Relaxed structures from a DFT study of La on B's site in BN (P63/mmc)

They can include metastable forms and reference structures, such as a clean host or a free molecule. Learned potentials proposed many of the starting structures, and made any amorphous part.

A periodic cell (B47LaN48, charge +2, atomic moments summing to 1.5 μB), relaxed in r2SCAN+rVV10:
96
Lattice="3.7508 -6.4965 6.5286 -7.5016 0 6.5286 -5.001 -8.662 0" pbc="T T T"
B -1.265 -0.758 1.227
N -3.651 -7.999 1.296
B -3.728 -5.025 1.261
N 0.001 -1.452 1.335
N -2.491 -5.773 1.376
B -1.242 -5.049 1.549
N -1.248 -3.609 1.536
B -2.495 -2.893 1.472
B 0.003 -2.894 1.519
La -5.08 -7.185 2.99
B -3.753 -12.268 4.84
N -2.506 -11.538 4.821
N 1.246 -5.049 4.809
N -5.005 -11.541 4.92
B -2.499 -10.102 4.918
N -8.745 -9.384 4.916
N -1.254 -9.381 4.877
B -8.753 -7.945 4.942
B -1.248 -7.943 4.941
N -0.007 -7.219 4.852
B -0.002 -5.775 4.861
N -1.257 -5.054 4.938
B -1.253 -3.608 4.935
N -4.997 -2.891 4.928
N -2.503 -2.886 4.95
B -5.001 -1.444 4.863
B -7.507 -10.108 4.993
B -6.247 -3.605 4.962
B -3.752 -3.605 5.003
B -5.003 -10.116 5.085
N -3.757 -9.37 5.103
N -7.488 -7.223 5.122
N -2.511 -7.221 5.128
B -7.509 -5.77 5.082
B -2.491 -5.769 5.105
N -6.241 -5.062 5.141
N -6.249 -9.373 5.152
N -3.757 -5.06 5.165
B -6.278 -7.956 5.416
B -3.723 -7.957 5.391
B -5 -5.748 5.417
N -4.999 -7.223 5.554
N -2.604 -14.49 7.723
N -1.257 -12.154 7.747
B -3.8 -13.708 7.784
B -2.532 -11.51 7.813
B -11.232 -9.429 7.82
N -3.766 -12.265 7.91
N 1.239 -7.952 7.934
B -9.955 -7.215 7.852
N -9.991 -10.126 8.022
N -2.512 -10.086 8.031
N 0.001 -10.093 7.957
B -1.252 -9.374 8.042
B -0.009 -7.219 8.013
N -0.026 -5.773 7.981
B -5.016 -11.544 8.112
B -8.746 -9.39 8.104
N -8.731 -7.941 8.063
N -1.25 -7.938 8.134
B -1.267 -5.05 8.142
N -6.257 -12.272 8.17
B -7.507 -11.55 8.213
N -7.505 -10.106 8.21
N -5.004 -10.107 8.22
B -3.76 -9.378 8.206
B -7.492 -7.215 8.221
B -2.499 -7.217 8.238
N -7.505 -5.773 8.211
N -2.507 -5.777 8.243
N -6.257 -3.61 8.173
N -3.753 -3.614 8.233
B -4.999 -2.902 8.159
B -6.255 -9.386 8.265
N -6.251 -7.941 8.303
N -3.75 -7.941 8.297
B -5 -7.219 8.332
N -5.007 -5.775 8.309
B -6.254 -5.05 8.259
B -3.754 -5.054 8.284
B -7.502 -14.436 11.321
N -8.749 -13.712 11.286
B -8.752 -12.271 11.314
N -7.497 -11.549 11.324
B -7.498 -10.106 11.345
N -6.248 -9.386 11.341
B -6.251 -7.942 11.34
B -3.747 -7.944 11.333
N -4.999 -7.22 11.324
N -2.495 -7.22 11.336
B -4.997 -5.773 11.315
N -6.24 -13.716 11.365
B -6.247 -12.272 11.361
N -4.989 -11.555 11.429
B -4.997 -10.107 11.378
N -3.742 -9.393 11.382

A periodic cell (B47LaN48, charge -2, atomic moments summing to 1.1 μB), relaxed in r2SCAN+rVV10:
96
Lattice="3.7508 -6.4965 6.5286 -7.5016 0 6.5286 -5.001 -8.662 0" pbc="T T T"
B -0.005 -2.887 1.627
B -3.728 -9.386 1.708
N -1.255 -3.625 1.697
B -2.511 -2.903 1.71
N -2.524 -1.474 1.678
N -0.001 -1.452 1.656
B -1.275 -0.72 1.736
N -3.654 -7.994 1.797
B -1.267 -5.07 1.772
N -3.759 -3.608 1.825
N -6.348 -7.996 1.864
B -2.476 -7.264 1.907
N -2.506 -5.782 2.006
B -3.753 -5.003 2.241
N -5.002 -5.547 2.756
B -5.009 -5.765 4.369
B -3.771 -12.274 4.746
N -2.508 -11.554 4.678
N 1.229 -5.048 4.737
B -2.515 -10.109 4.82
N -1.262 -9.387 4.849
N -5.01 -7.231 4.783
N -5.006 -11.549 4.886
B -5.009 -10.103 4.91
N -8.763 -9.385 4.904
N -3.757 -9.391 4.905
B -8.753 -7.94 4.863
B -6.241 -7.933 4.861
B -3.778 -7.933 4.852
B -1.265 -7.936 4.896
N -7.513 -7.22 4.897
N -2.509 -7.22 4.901
N -0.01 -7.218 4.896
B -7.499 -5.77 4.908
B -2.517 -5.768 4.927
B -0.008 -5.769 4.871
N -6.274 -5.053 4.873
N -3.741 -5.046 4.873
B -6.265 -3.631 4.912
B -3.755 -3.624 4.943
N -5.01 -2.892 4.909
B -5.013 -1.454 4.863
B -7.506 -10.104 4.959
N -6.257 -9.387 4.953
N -1.253 -5.05 4.961
B -1.257 -3.61 4.952
N -2.503 -2.883 4.994
La -1.273 -13.187 7.008
B -5.004 -7.226 8.049
N -5.015 -5.786 8.025
N -2.518 -5.787 8.032
B -3.765 -5.069 8.005
N -3.746 -3.627 8.022
N -6.245 -12.287 8.137
B -7.493 -11.568 8.078
N -7.489 -10.126 8.123
B -6.24 -9.404 8.136
N -6.242 -7.958 8.112
N -3.76 -7.946 8.067
N -1.266 -7.947 8.139
B -2.512 -7.228 8.068
B -6.264 -5.065 8.078
B -1.271 -5.071 8.138
N -6.255 -3.622 8.091
B -4.997 -2.908 8.081
N -9.98 -10.143 8.178
N -4.996 -10.123 8.196
B -8.74 -9.404 8.193
B -3.75 -9.385 8.195
B -7.485 -7.235 8.195
B -0.015 -7.233 8.193
N -7.511 -5.788 8.173
B -4.981 -11.574 8.263
B -1.263 -9.378 8.295
N -8.708 -7.963 8.301
N -0.05 -5.794 8.255
B -3.782 -13.76 8.416
N -2.515 -10.076 8.351
N -3.747 -12.287 8.471
B -2.475 -11.513 8.647
N -8.755 -13.723 10.948
B -8.754 -12.273 11
B -7.507 -14.448 11.15
N -7.509 -11.549 11.213
N -6.262 -13.713 11.286
B -6.252 -12.267 11.304
B -7.514 -10.105 11.349
B -3.767 -7.955 11.341
N -5.011 -7.235 11.306
N -2.513 -7.227 11.279
B -4.997 -5.775 11.273
N -6.266 -9.388 11.423
B -6.259 -7.94 11.392
N -5.019 -11.551 11.461
B -5.013 -10.109 11.453
N -3.766 -9.389 11.459

A periodic cell (B47LaN48, charge -1, atomic moments summing to 0.6 μB), relaxed in r2SCAN+rVV10:
96
Lattice="3.7508 -6.4965 6.5286 -7.5016 0 6.5286 -5.001 -8.662 0" pbc="T T T"
N -3.606 -8.025 1.208
B -1.302 -0.741 1.226
B -3.769 -5.037 1.427
N 0.001 -1.447 1.368
N -2.503 -5.794 1.525
B -2.506 -2.898 1.546
B -0.001 -2.884 1.545
B -1.261 -5.067 1.623
N -3.747 -3.595 1.551
N -1.249 -3.618 1.591
La -5.083 -7.365 2.794
N 1.248 -5.033 4.802
B -3.749 -12.255 4.854
N -4.998 -11.528 4.917
N -2.502 -11.529 4.852
B -2.497 -10.094 4.948
N -8.747 -9.365 4.938
N -1.254 -9.364 4.914
N -0.006 -7.2 4.863
B 0.002 -5.754 4.861
N -1.246 -5.032 4.93
B -1.247 -3.589 4.929
N -4.999 -2.872 4.927
B -5.001 -1.431 4.883
B -7.502 -10.089 4.998
B -8.746 -7.921 4.962
B -1.254 -7.921 4.953
B -6.257 -3.595 4.968
B -3.745 -3.594 4.992
N -2.493 -2.863 4.954
B -4.998 -10.098 5.062
N -6.246 -9.366 5.13
N -3.75 -9.366 5.094
N -7.491 -7.201 5.105
N -2.506 -7.201 5.096
B -4.997 -5.767 5.061
B -7.503 -5.742 5.067
B -2.497 -5.742 5.058
N -6.268 -5.023 5.098
N -3.73 -5.021 5.102
B -6.253 -7.93 5.326
B -3.744 -7.932 5.301
N -4.997 -7.207 5.438
N -2.647 -14.516 7.568
B -3.798 -13.759 7.799
N -1.255 -12.16 7.811
B -11.193 -9.414 7.832
B -2.487 -11.521 7.926
B -9.956 -7.261 7.926
N -3.748 -12.291 7.987
N -9.961 -10.157 8.023
N 1.224 -7.973 7.981
N -0.054 -5.791 8.012
B -4.986 -11.573 8.15
N -2.52 -10.078 8.091
B -8.729 -9.406 8.114
B -1.254 -9.386 8.123
N -8.696 -7.962 8.099
B -0.016 -7.233 8.055
B -4.985 -2.915 8.15
N -6.247 -12.287 8.187
B -7.492 -11.568 8.22
N -7.484 -10.127 8.223
N -4.995 -10.123 8.234
B -3.754 -9.381 8.22
N -1.261 -7.946 8.186
B -7.479 -7.23 8.225
N -7.502 -5.784 8.225
B -6.258 -5.054 8.244
B -1.272 -5.068 8.16
N -6.251 -3.613 8.177
N -3.74 -3.631 8.229
B -6.24 -9.402 8.267
N -6.236 -7.955 8.298
N -3.755 -7.941 8.297
B -4.999 -7.219 8.308
B -2.504 -7.227 8.253
N -5.01 -5.779 8.297
N -2.516 -5.788 8.252
B -3.758 -5.068 8.266
N -8.748 -13.697 11.328
N -5.003 -7.203 11.324
B -7.501 -14.418 11.38
N -6.241 -13.698 11.393
B -8.749 -12.26 11.384
B -6.251 -12.256 11.411
N -7.499 -11.532 11.374
B -7.503 -10.091 11.394
B -5.002 -10.087 11.412
N -6.254 -9.367 11.375
N -3.754 -9.365 11.405
B -6.253 -7.922 11.358
B -3.751 -7.922 11.355
N -2.497 -7.203 11.356
B -4.995 -5.755 11.364
N -5.003 -11.53 11.467
